Relaxed structures: BaWO4

Biaxial strain was applied to BaWO4 in the (001) plane. Positive strain is tensile. The atoms and the rest of the lattice relaxed, so that the only stress is the imposed one.

BaWO4 (I41/a), +1% biaxial strain in the (001) plane, relaxed in r2SCAN (our DFT code):
{"group": "I4_1/a", "origin": 2, "cell": {"a": 5.701, "c": 12.555}, "sites": [["Ba", "4a", 0, 0.25, 0.125], ["O", "16f", 0.125, 0.0219, 0.7042], ["W", "4b", 0, 0.25, 0.625]]}

BaWO4 (I41/a), +1% biaxial strain in the (001) plane, relaxed in PBEsol (our DFT code):
{"group": "I4_1/a", "origin": 2, "cell": {"a": 5.662, "c": 12.424}, "sites": [["Ba", "4a", 0, 0.25, 0.125], ["O", "16f", 0.1284, 0.0211, 0.7051], ["W", "4b", 0, 0.25, 0.625]]}

BaWO4 (I41/a), +2% biaxial strain in the (001) plane, relaxed in r2SCAN (our DFT code):
{"group": "I4_1/a", "origin": 2, "cell": {"a": 5.757, "c": 12.432}, "sites": [["Ba", "4a", 0, 0.25, 0.125], ["O", "16f", 0.1245, 0.024, 0.7048], ["W", "4b", 0, 0.25, 0.625]]}

BaWO4 (I41/a), +2% biaxial strain in the (001) plane, relaxed in PBEsol (our DFT code):
{"group": "I4_1/a", "origin": 2, "cell": {"a": 5.718, "c": 12.301}, "sites": [["Ba", "4a", 0, 0.25, 0.125], ["O", "16f", 0.1277, 0.0231, 0.7057], ["W", "4b", 0, 0.25, 0.625]]}

BaWO4 (I41/a), +3% biaxial strain in the (001) plane, relaxed in r2SCAN (our DFT code):
{"group": "I4_1/a", "origin": 2, "cell": {"a": 5.813, "c": 12.314}, "sites": [["Ba", "4a", 0, 0.25, 0.125], ["O", "16f", 0.1236, 0.0259, 0.7054], ["W", "4b", 0, 0.25, 0.625]]}

BaWO4 (I41/a), +3% biaxial strain in the (001) plane, relaxed in PBEsol (our DFT code):
{"group": "I4_1/a", "origin": 2, "cell": {"a": 5.774, "c": 12.183}, "sites": [["Ba", "4a", 0, 0.25, 0.125], ["O", "16f", 0.1266, 0.4751, 0.7064], ["W", "4b", 0, 0.25, 0.625]]}

BaWO4 (I41/a), +3% biaxial strain in the (001) plane, relaxed in LDA (VASP):
{"group": "I4_1/a", "origin": 2, "cell": {"a": 5.727, "c": 11.864}, "sites": [["Ba", "4a", 0, 0.25, 0.125], ["O", "16f", 0.1371, 0.0279, 0.7087], ["W", "4b", 0, 0.25, 0.625]]}

BaWO4 (I41/a), +3% biaxial strain in the (001) plane, other dimensions held, relaxed in r2SCAN (our DFT code):
{"group": "I4_1/a", "origin": 2, "cell": {"a": 5.813, "c": 12.683}, "sites": [["Ba", "4a", 0, 0.25, 0.125], ["O", "16f", 0.1179, 0.023, 0.7034], ["W", "4b", 0, 0.25, 0.625]]}

BaWO4 (I41/a), +3% biaxial strain in the (001) plane, other dimensions held, relaxed in PBEsol (our DFT code):
{"group": "I4_1/a", "origin": 2, "cell": {"a": 5.774, "c": 12.552}, "sites": [["Ba", "4a", 0, 0.25, 0.125], ["O", "16f", 0.1207, 0.4781, 0.7043], ["W", "4b", 0, 0.25, 0.625]]}
